Monoclinic Rb2PbZn2S4 from first principles

This crystal was built from Cs2PbZn2S4 (C2/m) by replacing Cs by Rb.

How was it computed?
The geometry is from r2SCAN (our DFT code, 500 eV cutoff) under symmetry constraints. Single-point runs followed with the hybrid HSE06 (our DFT code) and mTASK (VASP). Values from PBEsol (our DFT code) follow a separate relaxation.

Computing times, on virtual CPUs of a shared AMD EPYC server
Method | k-points | One run
r2SCAN (our DFT code) | 7×4×7 | 86 s on 1 CPU
PBEsol (our DFT code) | 7×4×7 | 55 s on 1 CPU
rSCAN (VASP) | 7×4×7 | not given
mTASK (VASP) | 7×4×7 | not given
HSE06 (our DFT code) | 4×2×4 | 54 s on 1 CPU
RS-DDH (our DFT code) | 4×2×4 | 57 s on 1 CPU
One run is the wall time to compute the 9-atom cell from scratch, at fixed geometry with those k-points, plus any analysis of its bands, orbitals and charges, which differs between methods. One run of RS-DDH (our DFT code) leaves out the run for its permittivity.

Spin-orbit coupling is left out of the properties listed below, though the crystal holds Pb. The formation energy's elemental references include the S8 molecule. mTASK is a more strongly nonlocal form of the meta-GGA TASK, made for the gaps of low-dimensional materials.

Where are the atoms?
Monoclinic, C2/m (No. 12), with a = 15.826 Å, b = 4.047 Å, c = 7.915 Å, β = 110.9°
S 4i (0.2087, 0, 0.157), 4i (0.4685, 0, 0.240)
Zn 4i (0.3271, 0, 0.027)
Rb 4i (0.1262, 0, 0.536)
Pb 2a (0, 0, 0)

What does the calculation predict?
Property | Method and value
Band gap (eV) | r2SCAN gives 1.90, HSE06 gives 2.32, PBEsol gives 1.52, mTASK gives 2.80
Formation energy (eV/atom) | r2SCAN gives −1.070, PBEsol gives −0.899
Volume per atom (Å³) | r2SCAN gives 26.31, PBEsol gives 25.40
Mean static permittivity | r2SCAN gives 16.6, PBEsol gives 16.2
Bulk modulus (GPa) | PBEsol gives 30
Harmonic-mean electron mass (m_e) | r2SCAN gives 0.505, PBEsol gives 0.481, mTASK gives 0.493
Harmonic-mean hole mass (m_e) | r2SCAN gives 1.14, PBEsol gives 1.11, mTASK gives 1.18
Mean electronic permittivity | r2SCAN gives 4.97, PBEsol gives 5.62
Shear modulus (GPa) | PBEsol gives 18

In r2SCAN the gap is indirect; the valence edge is mainly S p.

What is known of its stability?
At 0 K, r2SCAN finds no imaginary vibration at the zone centre.